Relaxed structures: SiSn

In SiSn, every Sn atom was replaced by Ge, Pd or Pt. Each began in the structure of SiSn, and the atoms and the lattice relaxed within its symmetry.

SiPd (I-4m2), unstable to distortion according to a learned potential, relaxed in PBEsol (VASP):
{"group": "I-4m2", "cell": {"a": 4.779, "c": 2.659}, "sites": [["Pd", "2a", 0, 0, 0], ["Si", "2c", 0, 0.5, 0.25]]}

SiPt (I-4m2), unstable to distortion according to a learned potential, relaxed in PBEsol (VASP):
{"group": "I-4m2", "cell": {"a": 4.742, "c": 2.727}, "sites": [["Pt", "2a", 0, 0, 0], ["Si", "2c", 0, 0.5, 0.25]]}
